Relaxed structures: CaAl2Te4

In CaAl2Te4, every Al atom was replaced by Sc or In. Each began in the structure of CaAl2Te4, and the atoms and the lattice relaxed within its symmetry.

CaAl2Te4 (I422), relaxed in r2SCAN+rVV10 (VASP):
{"group": "I422", "cell": {"a": 8.119, "c": 6.681}, "sites": [["Al", "4c", 0, 0.5, 0], ["Ca", "2a", 0, 0, 0], ["Te", "8j", 0.1769, 0.3231, 0.75]]}

CaAl2Te4 (I422), relaxed in MS-B86bl (VASP):
{"group": "I422", "cell": {"a": 8.25, "c": 6.722}, "sites": [["Al", "4c", 0, 0.5, 0], ["Ca", "2a", 0, 0, 0], ["Te", "8j", 0.1751, 0.3249, 0.75]]}

CaAl2Te4 (I422), relaxed in B1WC (VASP):
{"group": "I422", "cell": {"a": 8.01, "c": 6.626}, "sites": [["Al", "4c", 0, 0.5, 0], ["Ca", "2a", 0, 0, 0], ["Te", "8j", 0.1793, 0.3207, 0.75]]}

CaAl2Te4 (I422), relaxed in AM05 (SIESTA):
{"group": "I422", "cell": {"a": 8.069, "c": 6.664}, "sites": [["Al", "4c", 0, 0.5, 0], ["Ca", "2a", 0, 0, 0], ["Te", "8j", 0.18, 0.32, 0.75]]}

CaSc2Te4 (I422), unstable to distortion according to a learned potential, relaxed in PBEsol (VASP):
{"group": "I422", "cell": {"a": 7.89, "c": 7.216}, "sites": [["Ca", "2a", 0, 0, 0], ["Sc", "4c", 0, 0.5, 0], ["Te", "8j", 0.1918, 0.3082, 0.75]]}

CaSc2Te4 (I422), unstable to distortion according to a learned potential, relaxed in r2SCAN (VASP):
{"group": "I422", "cell": {"a": 8.155, "c": 7.311}, "sites": [["Ca", "2a", 0, 0, 0], ["Sc", "4c", 0, 0.5, 0], ["Te", "8j", 0.1847, 0.3153, 0.75]]}

CaSc2Te4 (I422), unstable to distortion according to a learned potential, relaxed in r2SCAN+rVV10 (VASP):
{"group": "I422", "cell": {"a": 8.063, "c": 7.287}, "sites": [["Ca", "2a", 0, 0, 0], ["Sc", "4c", 0, 0.5, 0], ["Te", "8j", 0.1871, 0.3129, 0.75]]}

CaSc2Te4 (I422), unstable to distortion according to a learned potential, relaxed in MS-B86bl (VASP):
{"group": "I422", "cell": {"a": 8.232, "c": 7.341}, "sites": [["Ca", "2a", 0, 0, 0], ["Sc", "4c", 0, 0.5, 0], ["Te", "8j", 0.1847, 0.3153, 0.75]]}

CaSc2Te4 (I422), unstable to distortion according to a learned potential, relaxed in B1WC (VASP):
{"group": "I422", "cell": {"a": 7.96, "c": 7.21}, "sites": [["Ca", "2a", 0, 0, 0], ["Sc", "4c", 0, 0.5, 0], ["Te", "8j", 0.1889, 0.3111, 0.75]]}

CaSc2Te4 (I422), unstable to distortion according to a learned potential, relaxed in AM05 (SIESTA):
{"group": "I422", "cell": {"a": 7.953, "c": 7.244}, "sites": [["Ca", "2a", 0, 0, 0], ["Sc", "4c", 0, 0.5, 0], ["Te", "8j", 0.1899, 0.3101, 0.75]]}

CaIn2Te4 (I422), relaxed in HSE06 (VASP):
{"group": "I422", "cell": {"a": 8.227, "c": 7.073}, "sites": [["Ca", "2a", 0, 0, 0], ["In", "4c", 0, 0.5, 0], ["Te", "8j", 0.1875, 0.3125, 0.75]]}

CaIn2Te4 (I422), relaxed in PBEsol (VASP):
{"group": "I422", "cell": {"a": 8.081, "c": 6.984}, "sites": [["Ca", "2a", 0, 0, 0], ["In", "4c", 0, 0.5, 0], ["Te", "8j", 0.1932, 0.3068, 0.75]]}

CaIn2Te4 (I422), relaxed in r2SCAN (VASP):
{"group": "I422", "cell": {"a": 8.265, "c": 7.105}, "sites": [["Ca", "2a", 0, 0, 0], ["In", "4c", 0, 0.5, 0], ["Te", "8j", 0.1871, 0.3129, 0.75]]}

CaIn2Te4 (I422), relaxed in MS-B86bl (VASP):
{"group": "I422", "cell": {"a": 8.319, "c": 7.073}, "sites": [["Ca", "2a", 0, 0, 0], ["In", "4c", 0, 0.5, 0], ["Te", "8j", 0.1875, 0.3125, 0.75]]}

CaIn2Te4 (I422), relaxed in AM05 (SIESTA):
{"group": "I422", "cell": {"a": 8.168, "c": 7.038}, "sites": [["Ca", "2a", 0, 0, 0], ["In", "4c", 0, 0.5, 0], ["Te", "8j", 0.1919, 0.3081, 0.75]]}

CaSc2Te4 (I422), held on the lattice of CaAl2Te4, relaxed in HSE06 (VASP):
{"group": "I422", "cell": {"a": 8.141, "c": 6.673}, "sites": [["Ca", "2a", 0, 0, 0], ["Sc", "4c", 0, 0.5, 0], ["Te", "8j", 0.1909, 0.3091, 0.75]]}

CaSc2Te4 (I422), held on the lattice of CaAl2Te4, relaxed in PBEsol (VASP):
{"group": "I422", "cell": {"a": 7.997, "c": 6.634}, "sites": [["Ca", "2a", 0, 0, 0], ["Sc", "4c", 0, 0.5, 0], ["Te", "8j", 0.1955, 0.3045, 0.75]]}

CaSc2Te4 (I422), held on the lattice of CaAl2Te4, relaxed in r2SCAN (VASP):
{"group": "I422", "cell": {"a": 8.191, "c": 6.702}, "sites": [["Ca", "2a", 0, 0, 0], ["Sc", "4c", 0, 0.5, 0], ["Te", "8j", 0.1899, 0.3101, 0.75]]}

CaSc2Te4 (I422), held on the lattice of CaAl2Te4, relaxed in MS-B86bl (VASP):
{"group": "I422", "cell": {"a": 8.251, "c": 6.722}, "sites": [["Ca", "2a", 0, 0, 0], ["Sc", "4c", 0, 0.5, 0], ["Te", "8j", 0.1907, 0.3093, 0.75]]}

CaSc2Te4 (I422), held on the lattice of CaAl2Te4, relaxed in AM05 (SIESTA):
{"group": "I422", "cell": {"a": 8.069, "c": 6.664}, "sites": [["Ca", "2a", 0, 0, 0], ["Sc", "4c", 0, 0.5, 0], ["Te", "8j", 0.1931, 0.3069, 0.75]]}
